KAgZrS3 (Cmcm)

This crystal was modelled from KCuZrS3 (Cmcm) by replacing Cu by Ag.

Method
PBE: plane-wave DFT (VASP), gave the structure
PET-OMAD-S+D3(BJ): machine-learned potential, relaxed for itself

Computing times, on virtual CPUs of a shared server
Method | k-points | One run
PBE (VASP) | 6×6×3 | 6.1 min on 1 CPU
PET-OMAD-S+D3(BJ) | n/a | under 1 s on 1 CPU
One run is the wall time to compute the 12-atom cell from scratch, at fixed geometry with those k-points, plus any analysis of its bands, orbitals and charges, which differs between methods.

A machine-learned potential finds that this structure, once disturbed, distorts and gains at least 26 meV per atom. The formation energy's elemental references include the S8 molecule.

Properties
Property | PBE | PET-OMAD-S+D3(BJ)
Band gap (eV) | 0.86 | n/a
Formation energy (eV/atom) | −1.147 | −1.296
Volume per atom (Å³) | 23.60 | 20.68
Bulk modulus (GPa) | n/a | 47

In PBE the gap is direct; the valence edge is mainly S p and Ag d; the conduction edge is mainly Zr d.

Stability
At 0 K, PET-OMAD-S+D3(BJ) finds no imaginary vibration in a supercell of 24 atoms.

Structure
data_KAgZrS3
_symmetry_space_group_name_H-M 'Cmcm'
_symmetry_Int_Tables_number 63
_cell_length_a 3.854
_cell_length_b 14.502
_cell_length_c 10.135
_cell_angle_alpha 90
_cell_angle_beta 90
_cell_angle_gamma 90
loop_
_atom_site_label
_atom_site_fract_x
_atom_site_fract_y
_atom_site_fract_z
S1 0 0.0622 0.75
S2 0 0.6213 0.031
K1 0 0.2602 0.25
Ag1 0 0.551 0.25
Zr1 0 0 0

Zr has 6 S at 2.63 to 2.69 Å.